Relaxed structures: ZrIn2Al

In ZrIn2Al, one Al atom in 9 was replaced by Si, Zn or Ga. All runs used one cell of 36 atoms, in which the atoms and the lattice relaxed.

ZrIn2Al (I4/mmm), relaxed in HSE06:
{"group": "I4/mmm", "cell": {"a": 4.134, "c": 9.641}, "sites": [["Al", "2b", 0, 0, 0.5], ["In", "4d", 0, 0.5, 0.25], ["Zr", "2a", 0, 0, 0]]}

Si substituting for Al in ZrIn2Al (I4/mmm), 1 in 9, relaxed in r2SCAN:
{"group": "I4/mmm", "cell": {"a": 12.369, "c": 9.682}, "sites": [["Al", "8h", 0.1687, 0.1687, 0], ["Al", "8j", 0, 0.3328, 0.5], ["In", "4d", 0, 0.5, 0.25], ["In", "16k", 0.1667, 0.3333, 0.25], ["In", "16n", 0, 0.1669, 0.245], ["Si", "2b", 0, 0, 0.5], ["Zr", "2a", 0, 0, 0], ["Zr", "8h", 0.1597, 0.1597, 0.5], ["Zr", "8i", 0, 0.3342, 0]]}

Si substituting for Al in ZrIn2Al (I4/mmm), 1 in 9, relaxed in PBEsol:
{"group": "I4/mmm", "cell": {"a": 12.291, "c": 9.58}, "sites": [["Al", "8h", 0.1687, 0.1687, 0], ["Al", "8j", 0, 0.333, 0.5], ["In", "4d", 0, 0.5, 0.25], ["In", "16k", 0.1667, 0.3333, 0.25], ["In", "16n", 0, 0.1668, 0.2455], ["Si", "2b", 0, 0, 0.5], ["Zr", "2a", 0, 0, 0], ["Zr", "8h", 0.1597, 0.1597, 0.5], ["Zr", "8i", 0, 0.334, 0]]}

Si substituting for Al in ZrIn2Al (I4/mmm), 1 in 9, relaxed in HSE06:
{"group": "I4/mmm", "cell": {"a": 12.358, "c": 9.675}, "sites": [["Al", "8h", 0.1687, 0.1687, 0.5], ["Al", "8i", 0, 0.3329, 0], ["In", "4d", 0, 0.5, 0.25], ["In", "16k", 0.1667, 0.3333, 0.25], ["In", "16n", 0, 0.1669, 0.2549], ["Si", "2a", 0, 0, 0], ["Zr", "2b", 0, 0, 0.5], ["Zr", "8h", 0.1594, 0.1594, 0], ["Zr", "8j", 0, 0.3341, 0.5]]}

Zn substituting for Al in ZrIn2Al (I4/mmm), 1 in 9, relaxed in r2SCAN:
{"group": "I4/mmm", "cell": {"a": 12.419, "c": 9.63}, "sites": [["Al", "8h", 0.1659, 0.1659, 0], ["Al", "8j", 0, 0.3323, 0.5], ["In", "4d", 0, 0.5, 0.25], ["In", "16k", 0.1667, 0.3333, 0.25], ["In", "16n", 0, 0.1661, 0.252], ["Zn", "2b", 0, 0, 0.5], ["Zr", "2a", 0, 0, 0], ["Zr", "8h", 0.168, 0.168, 0.5], ["Zr", "8i", 0, 0.3337, 0]]}

Zn substituting for Al in ZrIn2Al (I4/mmm), 1 in 9, relaxed in PBEsol:
{"group": "I4/mmm", "cell": {"a": 12.34, "c": 9.531}, "sites": [["Al", "8h", 0.1659, 0.1659, 0], ["Al", "8j", 0, 0.3324, 0.5], ["In", "4d", 0, 0.5, 0.25], ["In", "16k", 0.1667, 0.3333, 0.25], ["In", "16n", 0, 0.166, 0.2521], ["Zn", "2b", 0, 0, 0.5], ["Zr", "2a", 0, 0, 0], ["Zr", "8h", 0.1678, 0.1678, 0.5], ["Zr", "8i", 0, 0.3337, 0]]}

Zn substituting for Al in ZrIn2Al (I4/mmm), 1 in 9, relaxed in HSE06:
{"group": "I4/mmm", "cell": {"a": 12.413, "c": 9.627}, "sites": [["Al", "8h", 0.1656, 0.1656, 0.5], ["Al", "8i", 0, 0.3323, 0], ["In", "4d", 0, 0.5, 0.25], ["In", "16k", 0.1666, 0.3334, 0.25], ["In", "16n", 0, 0.1661, 0.2477], ["Zn", "2a", 0, 0, 0], ["Zr", "2b", 0, 0, 0.5], ["Zr", "8h", 0.1686, 0.1686, 0], ["Zr", "8j", 0, 0.3337, 0.5]]}

Ga substituting for Al in ZrIn2Al (I4/mmm), 1 in 9, relaxed in r2SCAN:
{"group": "I4/mmm", "cell": {"a": 12.403, "c": 9.658}, "sites": [["Al", "8h", 0.1672, 0.1672, 0], ["Al", "8j", 0, 0.3328, 0.5], ["Ga", "2b", 0, 0, 0.5], ["In", "4d", 0, 0.5, 0.25], ["In", "16k", 0.1667, 0.3333, 0.25], ["In", "16n", 0, 0.1669, 0.2484], ["Zr", "2a", 0, 0, 0], ["Zr", "8h", 0.165, 0.165, 0.5], ["Zr", "8i", 0, 0.3337, 0]]}

Ga substituting for Al in ZrIn2Al (I4/mmm), 1 in 9, relaxed in PBEsol:
{"group": "I4/mmm", "cell": {"a": 12.325, "c": 9.557}, "sites": [["Al", "8h", 0.1672, 0.1672, 0], ["Al", "8j", 0, 0.3329, 0.5], ["Ga", "2b", 0, 0, 0.5], ["In", "4d", 0, 0.5, 0.25], ["In", "16k", 0.1667, 0.3333, 0.25], ["In", "16n", 0, 0.1669, 0.2486], ["Zr", "2a", 0, 0, 0], ["Zr", "8h", 0.165, 0.165, 0.5], ["Zr", "8i", 0, 0.3337, 0]]}

Ga substituting for Al in ZrIn2Al (I4/mmm), 1 in 9, relaxed in HSE06:
{"group": "I4/mmm", "cell": {"a": 12.394, "c": 9.654}, "sites": [["Al", "8h", 0.1671, 0.1671, 0.5], ["Al", "8i", 0, 0.3329, 0], ["Ga", "2a", 0, 0, 0], ["In", "4d", 0, 0.5, 0.25], ["In", "16k", 0.1667, 0.3333, 0.25], ["In", "16n", 0, 0.1669, 0.2513], ["Zr", "2b", 0, 0, 0.5], ["Zr", "8h", 0.1654, 0.1654, 0], ["Zr", "8j", 0, 0.3336, 0.5]]}
